Hexagonal CaSc2Zn6 from first principles

This crystal was derived from CaLa2Zn6 (P6/mmm) by replacing La by Sc.

We optimised the atoms and lattice with plane-wave PBEsol in VASP, keeping the symmetry. For comparison we relaxed it with the machine-learned potential MACE-MPA-0 and r2SCAN (GPAW).

Computing times, on virtual CPUs of a shared Intel Xeon server
Method | k-points | One run
PBEsol (VASP) | 5×5×8 | not given
r2SCAN (GPAW) | 5×5×8 | 15 min on 8 CPUs
MACE-MPA-0 | n/a | under 1 s on 1 CPU
One run is the wall time to compute the 9-atom cell from scratch, at fixed geometry with those k-points, plus any analysis of its bands, orbitals and charges, which differs between methods.

The density of states is a broadened average over interpolated bands, and can be 20% or more from the value at the Fermi level itself.

Hexagonal, P6/mmm (No. 191), with a = 7.571 Å, c = 3.207 Å
Ca 1a (0, 0, 0)
Zn 6k (0, 0.3386, 1/2)
Sc 2c (1/3, 2/3, 0)

Method | Formation energy (eV/atom) | Volume per atom (Å³) | Bulk modulus (GPa) | Density of states at E_F (states/eV per atom)
PBEsol | −0.308 | 17.69 | n/a | 0.62
MACE-MPA-0 | −0.309 | 18.72 | 58 | n/a
r2SCAN | n/a | 18.11 | n/a | 0.49

It has no band gap in PBEsol, and the states at the Fermi level are mainly Sc d and Zn p.

At 0 K, MACE-MPA-0 finds a vibration that is very soft or unstable.